Relaxed structures: Ag2In3Bi

One point defect at a time was put into Ag2In3Bi: Bi-on-In antisite (next to 4 Ag, 3 Bi and 8 In); Bi vacancy. The perfect cell has 36 atoms. Its lattice was held, and the atoms relaxed.

Ag2In3Bi (Fmm2), relaxed in r2SCAN:
{"group": "Fmm2", "cell": {"a": 5.806, "b": 9.818, "c": 9.999}, "sites": [["Ag", "8b", 0.25, 0.25, 0.2425], ["Bi", "4a", 0, 0, 0.8538], ["In", "4a", 0, 0, 0.1674], ["In", "8c", 0, 0.1578, 0.4969]]}

Ag2In3Bi (Fmm2), relaxed in PBEsol:
{"group": "Fmm2", "cell": {"a": 5.728, "b": 9.762, "c": 9.846}, "sites": [["Ag", "8b", 0.25, 0.25, 0.2437], ["Bi", "4a", 0, 0, 0.8514], ["In", "4a", 0, 0, 0.1666], ["In", "8c", 0, 0.157, 0.4973]]}

Ag2In3Bi (Fmm2), relaxed in r2SCAN+rVV10:
{"group": "Fmm2", "cell": {"a": 5.766, "b": 9.759, "c": 9.903}, "sites": [["Ag", "8b", 0.25, 0.25, 0.2427], ["Bi", "4a", 0, 0, 0.8535], ["In", "4a", 0, 0, 0.1675], ["In", "8c", 0, 0.1573, 0.4968]]}

A neutral Bi-on-In antisite (next to 4 Ag, 3 Bi and 8 In) in Ag2In3Bi (Fmm2), 36-atom cell, relaxed in r2SCAN:
{"group": "Cmm2", "cell": {"a": 9.818, "b": 17.418, "c": 9.999}, "sites": [["Ag", "4c", 0.25, 0.25, 0.2539], ["Ag", "4c", 0.25, 0.25, 0.7526], ["Ag", "8f", 0.2422, 0.4152, 0.7549], ["Ag", "8f", 0.2487, 0.416, 0.26], ["Bi", "2a", 0, 0, 0.1609], ["Bi", "2a", 0, 0, 0.846], ["Bi", "2b", 0, 0.5, 0.6468], ["Bi", "4e", 0, 0.1637, 0.6442], ["Bi", "4e", 0, 0.3361, 0.146], ["In", "2b", 0, 0.5, 0.3349], ["In", "4d", 0.157, 0, 0.503], ["In", "4d", 0.1576, 0.5, 0.0043], ["In", "4e", 0, 0.1679, 0.3321], ["In", "4e", 0, 0.3286, 0.8344], ["In", "8f", 0.1569, 0.3323, 0.5018], ["In", "8f", 0.1582, 0.1667, 0.0008]]}

A neutral Bi-on-In antisite (next to 4 Ag, 3 Bi and 8 In) in Ag2In3Bi (Fmm2), 36-atom cell, relaxed in PBEsol:
{"group": "Cmm2", "cell": {"a": 9.762, "b": 17.183, "c": 9.846}, "sites": [["Ag", "4c", 0.25, 0.25, 0.2552], ["Ag", "4c", 0.25, 0.25, 0.7528], ["Ag", "8f", 0.2427, 0.0845, 0.7541], ["Ag", "8f", 0.2479, 0.0838, 0.2575], ["Bi", "2a", 0, 0, 0.647], ["Bi", "2b", 0, 0.5, 0.1613], ["Bi", "2b", 0, 0.5, 0.8439], ["Bi", "4e", 0, 0.1666, 0.1481], ["Bi", "4e", 0, 0.3356, 0.648], ["In", "2a", 0, 0, 0.3335], ["In", "4d", 0.1563, 0, 0.0033], ["In", "4d", 0.1569, 0.5, 0.5026], ["In", "4e", 0, 0.1703, 0.8342], ["In", "4e", 0, 0.3331, 0.3336], ["In", "8f", 0.1564, 0.1672, 0.5017], ["In", "8f", 0.158, 0.3335, 0.0014]]}

A neutral Bi-on-In antisite (next to 4 Ag, 3 Bi and 8 In) in Ag2In3Bi (Fmm2), 36-atom cell, relaxed in r2SCAN+rVV10:
{"group": "Cmm2", "cell": {"a": 9.759, "b": 17.297, "c": 9.903}, "sites": [["Ag", "4c", 0.25, 0.25, 0.2543], ["Ag", "4c", 0.25, 0.25, 0.753], ["Ag", "8f", 0.2426, 0.0848, 0.7548], ["Ag", "8f", 0.2483, 0.0839, 0.2595], ["Bi", "2a", 0, 0, 0.6475], ["Bi", "2b", 0, 0.5, 0.1618], ["Bi", "2b", 0, 0.5, 0.8456], ["Bi", "4e", 0, 0.1646, 0.1463], ["Bi", "4e", 0, 0.3355, 0.6441], ["In", "2a", 0, 0, 0.3348], ["In", "4d", 0.1567, 0.5, 0.5032], ["In", "4d", 0.157, 0, 0.0042], ["In", "4e", 0, 0.1712, 0.834], ["In", "4e", 0, 0.3322, 0.3316], ["In", "8f", 0.1567, 0.1676, 0.5018], ["In", "8f", 0.1579, 0.3335, 0.0011]]}

A neutral Bi vacancy in Ag2In3Bi (Fmm2), 36-atom cell, relaxed in r2SCAN:
{"group": "Cmm2", "cell": {"a": 9.818, "b": 17.418, "c": 9.999}, "sites": [["Ag", "4c", 0.25, 0.25, 0.264], ["Ag", "4c", 0.25, 0.25, 0.7818], ["Ag", "8f", 0.2446, 0.0829, 0.7442], ["Ag", "8f", 0.2488, 0.4182, 0.2496], ["Bi", "2b", 0, 0.5, 0.6363], ["Bi", "4e", 0, 0.1747, 0.6446], ["Bi", "4e", 0, 0.3259, 0.1551], ["In", "2a", 0, 0, 0.8626], ["In", "2b", 0, 0.5, 0.3241], ["In", "4d", 0.1546, 0, 0.4917], ["In", "4d", 0.1621, 0.5, 0.999], ["In", "4e", 0, 0.1513, 0.3283], ["In", "4e", 0, 0.3395, 0.8403], ["In", "8f", 0.1549, 0.1576, 0.0066], ["In", "8f", 0.1591, 0.332, 0.504]]}

A neutral Bi vacancy in Ag2In3Bi (Fmm2), 36-atom cell, relaxed in PBEsol:
{"group": "Cmm2", "cell": {"a": 9.762, "b": 17.183, "c": 9.846}, "sites": [["Ag", "4c", 0.25, 0.25, 0.2589], ["Ag", "4c", 0.25, 0.25, 0.7695], ["Ag", "8f", 0.2465, 0.4171, 0.7487], ["Ag", "8f", 0.2489, 0.4182, 0.2511], ["Bi", "2a", 0, 0, 0.6442], ["Bi", "4e", 0, 0.1693, 0.1535], ["Bi", "4e", 0, 0.3312, 0.6459], ["In", "2a", 0, 0, 0.3295], ["In", "2b", 0, 0.5, 0.8678], ["In", "4d", 0.1545, 0.5, 0.4953], ["In", "4d", 0.1612, 0, 0.0015], ["In", "4e", 0, 0.1639, 0.8368], ["In", "4e", 0, 0.3454, 0.3272], ["In", "8f", 0.155, 0.3385, 0.0056], ["In", "8f", 0.1579, 0.1681, 0.5025]]}

A neutral Bi vacancy in Ag2In3Bi (Fmm2), 36-atom cell, relaxed in r2SCAN+rVV10:
{"group": "Cmm2", "cell": {"a": 9.759, "b": 17.297, "c": 9.903}, "sites": [["Ag", "4c", 0.25, 0.25, 0.2621], ["Ag", "4c", 0.25, 0.25, 0.7786], ["Ag", "8f", 0.2453, 0.417, 0.7456], ["Ag", "8f", 0.2493, 0.0817, 0.2504], ["Bi", "2a", 0, 0, 0.6385], ["Bi", "4e", 0, 0.1728, 0.1544], ["Bi", "4e", 0, 0.327, 0.6447], ["In", "2a", 0, 0, 0.3254], ["In", "2b", 0, 0.5, 0.8645], ["In", "4d", 0.1543, 0.5, 0.493], ["In", "4d", 0.1616, 0, 0.9999], ["In", "4e", 0, 0.1614, 0.8391], ["In", "4e", 0, 0.3483, 0.3275], ["In", "8f", 0.1545, 0.3419, 0.0064], ["In", "8f", 0.1584, 0.1683, 0.5035]]}
